Relaxed structures: Pd2Al3

In Pd2Al3, one Pd atom in 12 was replaced by Ga or Sb. All runs used one cell of 30 atoms, in which the atoms and the lattice relaxed.

Pd2Al3 (P-3m1), relaxed in PBEsol+SOC (our DFT code) (doubtful: the k-mesh, or the interpolation on it, may be too coarse):
{"group": "P-3m1", "cell": {"a": 4.193, "c": 5.177}, "sites": [["Al", "1a", 0, 0, 0], ["Al", "2d", "1/3", "2/3", 0.6445], ["Pd", "2d", "1/3", "2/3", 0.156]]}

Ga substituting for Pd in Pd2Al3 (P-3m1), 1 in 12, relaxed in r2SCAN (our DFT code) (doubtful: the k-mesh, or the interpolation on it, may be too coarse):
{"group": "P31m", "cell": {"a": 7.339, "c": 10.302}, "sites": [["Al", "1a", 0, 0, 0.3268], ["Al", "1a", 0, 0, 0.8151], ["Al", "2b", "1/3", "2/3", 0.3266], ["Al", "2b", "1/3", "2/3", 0.8234], ["Al", "3c", 0, 0.3331, 0.6773], ["Al", "3c", 0, 0.3513, 0.1802], ["Al", "3c", 0, 0.6535, 0.9883], ["Al", "3c", 0, 0.6652, 0.502], ["Ga", "1a", 0, 0, 0.0778], ["Pd", "1a", 0, 0, 0.5769], ["Pd", "2b", "1/3", "2/3", 0.0794], ["Pd", "2b", "1/3", "2/3", 0.5805], ["Pd", "3c", 0, 0.3194, 0.9257], ["Pd", "3c", 0, 0.3319, 0.4211]]}

Ga substituting for Pd in Pd2Al3 (P-3m1), 1 in 12, relaxed in PBEsol (VASP) (doubtful: the k-mesh, or the interpolation on it, may be too coarse):
{"group": "P31m", "cell": {"a": 7.321, "c": 10.281}, "sites": [["Al", "1a", 0, 0, 0.3264], ["Al", "1a", 0, 0, 0.8148], ["Al", "2b", "1/3", "2/3", 0.3263], ["Al", "2b", "1/3", "2/3", 0.823], ["Al", "3c", 0, 0.3347, 0.5021], ["Al", "3c", 0, 0.3463, 0.9881], ["Al", "3c", 0, 0.6487, 0.1804], ["Al", "3c", 0, 0.6667, 0.6777], ["Ga", "1a", 0, 0, 0.0774], ["Pd", "1a", 0, 0, 0.5762], ["Pd", "2b", "1/3", "2/3", 0.0788], ["Pd", "2b", "1/3", "2/3", 0.5798], ["Pd", "3c", 0, 0.6681, 0.4219], ["Pd", "3c", 0, 0.6804, 0.9262]]}

Ga substituting for Pd in Pd2Al3 (P-3m1), 1 in 12, relaxed in PBEsol+SOC (our DFT code) (doubtful: the k-mesh, or the interpolation on it, may be too coarse):
{"group": "P31m", "cell": {"a": 7.319, "c": 10.278}, "sites": [["Al", "1a", 0, 0, 0.3263], ["Al", "1a", 0, 0, 0.8147], ["Al", "2b", "1/3", "2/3", 0.3263], ["Al", "2b", "1/3", "2/3", 0.823], ["Al", "3c", 0, 0.3333, 0.6777], ["Al", "3c", 0, 0.3513, 0.1805], ["Al", "3c", 0, 0.6536, 0.988], ["Al", "3c", 0, 0.6653, 0.5021], ["Ga", "1a", 0, 0, 0.0772], ["Pd", "1a", 0, 0, 0.5761], ["Pd", "2b", "1/3", "2/3", 0.0787], ["Pd", "2b", "1/3", "2/3", 0.5798], ["Pd", "3c", 0, 0.3195, 0.9264], ["Pd", "3c", 0, 0.3319, 0.4219]]}

Ga substituting for Pd in Pd2Al3 (P-3m1), 1 in 12, relaxed in optPBE-vdW (VASP) (doubtful: the k-mesh, or the interpolation on it, may be too coarse):
{"group": "P31m", "cell": {"a": 7.406, "c": 10.426}, "sites": [["Al", "1a", 0, 0, 0.1853], ["Al", "1a", 0, 0, 0.6729], ["Al", "2b", "1/3", "2/3", 0.1768], ["Al", "2b", "1/3", "2/3", 0.6736], ["Al", "3c", 0, 0.3331, 0.3223], ["Al", "3c", 0, 0.3523, 0.8197], ["Al", "3c", 0, 0.6533, 0.0124], ["Al", "3c", 0, 0.6651, 0.4978], ["Ga", "1a", 0, 0, 0.9197], ["Pd", "1a", 0, 0, 0.4224], ["Pd", "2b", "1/3", "2/3", 0.4184], ["Pd", "2b", "1/3", "2/3", 0.9194], ["Pd", "3c", 0, 0.319, 0.0757], ["Pd", "3c", 0, 0.3318, 0.58]]}

Ga substituting for Pd in Pd2Al3 (P-3m1), 1 in 12, relaxed in r2SCAN+SOC (our DFT code) (doubtful: the k-mesh, or the interpolation on it, may be too coarse):
{"group": "P31m", "cell": {"a": 7.338, "c": 10.301}, "sites": [["Al", "1a", 0, 0, 0.3269], ["Al", "1a", 0, 0, 0.815], ["Al", "2b", "1/3", "2/3", 0.3266], ["Al", "2b", "1/3", "2/3", 0.8233], ["Al", "3c", 0, 0.3348, 0.502], ["Al", "3c", 0, 0.3465, 0.9882], ["Al", "3c", 0, 0.6485, 0.1802], ["Al", "3c", 0, 0.667, 0.6773], ["Ga", "1a", 0, 0, 0.0777], ["Pd", "1a", 0, 0, 0.5769], ["Pd", "2b", "1/3", "2/3", 0.0793], ["Pd", "2b", "1/3", "2/3", 0.5805], ["Pd", "3c", 0, 0.6682, 0.4211], ["Pd", "3c", 0, 0.6806, 0.9258]]}

Ga substituting for Pd in Pd2Al3 (P-3m1), 1 in 12, relaxed in HSE06 (our DFT code) (doubtful: the k-mesh, or the interpolation on it, may be too coarse):
{"group": "P31m", "cell": {"a": 7.342, "c": 10.293}, "sites": [["Al", "1a", 0, 0, 0.3266], ["Al", "1a", 0, 0, 0.8138], ["Al", "2b", "1/3", "2/3", 0.3268], ["Al", "2b", "1/3", "2/3", 0.8231], ["Al", "3c", 0, 0.3332, 0.6777], ["Al", "3c", 0, 0.3523, 0.1807], ["Al", "3c", 0, 0.6521, 0.9872], ["Al", "3c", 0, 0.6652, 0.5021], ["Ga", "1a", 0, 0, 0.0763], ["Pd", "1a", 0, 0, 0.5758], ["Pd", "2b", "1/3", "2/3", 0.0785], ["Pd", "2b", "1/3", "2/3", 0.58], ["Pd", "3c", 0, 0.3179, 0.9272], ["Pd", "3c", 0, 0.3319, 0.422]]}

Sb substituting for Pd in Pd2Al3 (P-3m1), 1 in 12, relaxed in r2SCAN (our DFT code) (doubtful: the k-mesh, or the interpolation on it, may be too coarse):
{"group": "P31m", "cell": {"a": 7.405, "c": 10.345}, "sites": [["Al", "1a", 0, 0, 0.3415], ["Al", "1a", 0, 0, 0.8106], ["Al", "2b", "1/3", "2/3", 0.3296], ["Al", "2b", "1/3", "2/3", 0.8226], ["Al", "3c", 0, 0.3339, 0.6769], ["Al", "3c", 0, 0.3777, 0.1829], ["Al", "3c", 0, 0.6454, 0.9774], ["Al", "3c", 0, 0.6647, 0.5032], ["Pd", "1a", 0, 0, 0.5785], ["Pd", "2b", "1/3", "2/3", 0.0784], ["Pd", "2b", "1/3", "2/3", 0.5813], ["Pd", "3c", 0, 0.3175, 0.9237], ["Pd", "3c", 0, 0.3324, 0.4219], ["Sb", "1a", 0, 0, 0.0876]]}

Sb substituting for Pd in Pd2Al3 (P-3m1), 1 in 12, relaxed in PBEsol (VASP) (doubtful: the k-mesh, or the interpolation on it, may be too coarse):
{"group": "P31m", "cell": {"a": 7.388, "c": 10.32}, "sites": [["Al", "1a", 0, 0, 0.3411], ["Al", "1a", 0, 0, 0.8107], ["Al", "2b", "1/3", "2/3", 0.3294], ["Al", "2b", "1/3", "2/3", 0.8222], ["Al", "3c", 0, 0.3341, 0.6774], ["Al", "3c", 0, 0.3777, 0.183], ["Al", "3c", 0, 0.6458, 0.9767], ["Al", "3c", 0, 0.6648, 0.5034], ["Pd", "1a", 0, 0, 0.578], ["Pd", "2b", "1/3", "2/3", 0.0774], ["Pd", "2b", "1/3", "2/3", 0.5806], ["Pd", "3c", 0, 0.3173, 0.9247], ["Pd", "3c", 0, 0.3325, 0.4228], ["Sb", "1a", 0, 0, 0.0873]]}

Sb substituting for Pd in Pd2Al3 (P-3m1), 1 in 12, relaxed in PBEsol+SOC (our DFT code) (doubtful: the k-mesh, or the interpolation on it, may be too coarse):
{"group": "P31m", "cell": {"a": 7.385, "c": 10.316}, "sites": [["Al", "1a", 0, 0, 0.341], ["Al", "1a", 0, 0, 0.8108], ["Al", "2b", "1/3", "2/3", 0.3293], ["Al", "2b", "1/3", "2/3", 0.8221], ["Al", "3c", 0, 0.3352, 0.5034], ["Al", "3c", 0, 0.3539, 0.9769], ["Al", "3c", 0, 0.6225, 0.183], ["Al", "3c", 0, 0.666, 0.6773], ["Pd", "1a", 0, 0, 0.578], ["Pd", "2b", "1/3", "2/3", 0.0773], ["Pd", "2b", "1/3", "2/3", 0.5804], ["Pd", "3c", 0, 0.6676, 0.4229], ["Pd", "3c", 0, 0.6824, 0.9247], ["Sb", "1a", 0, 0, 0.0875]]}

Sb substituting for Pd in Pd2Al3 (P-3m1), 1 in 12, relaxed in optPBE-vdW (VASP) (doubtful: the k-mesh, or the interpolation on it, may be too coarse):
{"group": "P31m", "cell": {"a": 7.472, "c": 10.493}, "sites": [["Al", "1a", 0, 0, 0.3446], ["Al", "1a", 0, 0, 0.8119], ["Al", "2b", "1/3", "2/3", 0.3296], ["Al", "2b", "1/3", "2/3", 0.8223], ["Al", "3c", 0, 0.3341, 0.6766], ["Al", "3c", 0, 0.3798, 0.1828], ["Al", "3c", 0, 0.6475, 0.9767], ["Al", "3c", 0, 0.6648, 0.5035], ["Pd", "1a", 0, 0, 0.5806], ["Pd", "2b", "1/3", "2/3", 0.0794], ["Pd", "2b", "1/3", "2/3", 0.5825], ["Pd", "3c", 0, 0.3194, 0.9205], ["Pd", "3c", 0, 0.3332, 0.4207], ["Sb", "1a", 0, 0, 0.093]]}

Sb substituting for Pd in Pd2Al3 (P-3m1), 1 in 12, relaxed in r2SCAN+SOC (our DFT code) (doubtful: the k-mesh, or the interpolation on it, may be too coarse):
{"group": "P31m", "cell": {"a": 7.403, "c": 10.345}, "sites": [["Al", "1a", 0, 0, 0.3416], ["Al", "1a", 0, 0, 0.8108], ["Al", "2b", "1/3", "2/3", 0.3296], ["Al", "2b", "1/3", "2/3", 0.8225], ["Al", "3c", 0, 0.3353, 0.5032], ["Al", "3c", 0, 0.3544, 0.9773], ["Al", "3c", 0, 0.6223, 0.1829], ["Al", "3c", 0, 0.666, 0.6769], ["Pd", "1a", 0, 0, 0.5785], ["Pd", "2b", "1/3", "2/3", 0.0784], ["Pd", "2b", "1/3", "2/3", 0.5812], ["Pd", "3c", 0, 0.6676, 0.422], ["Pd", "3c", 0, 0.6824, 0.9236], ["Sb", "1a", 0, 0, 0.0881]]}

Sb substituting for Pd in Pd2Al3 (P-3m1), 1 in 12, relaxed in HSE06 (our DFT code) (doubtful: the k-mesh, or the interpolation on it, may be too coarse):
{"group": "P31m", "cell": {"a": 7.409, "c": 10.321}, "sites": [["Al", "1a", 0, 0, 0.191], ["Al", "1a", 0, 0, 0.6601], ["Al", "2b", "1/3", "2/3", 0.1777], ["Al", "2b", "1/3", "2/3", 0.6704], ["Al", "3c", 0, 0.3356, 0.4969], ["Al", "3c", 0, 0.3563, 0.023], ["Al", "3c", 0, 0.6225, 0.8166], ["Al", "3c", 0, 0.6661, 0.3225], ["Pd", "1a", 0, 0, 0.4232], ["Pd", "2b", "1/3", "2/3", 0.4193], ["Pd", "2b", "1/3", "2/3", 0.9226], ["Pd", "3c", 0, 0.668, 0.5772], ["Pd", "3c", 0, 0.6849, 0.0741], ["Sb", "1a", 0, 0, 0.9149]]}
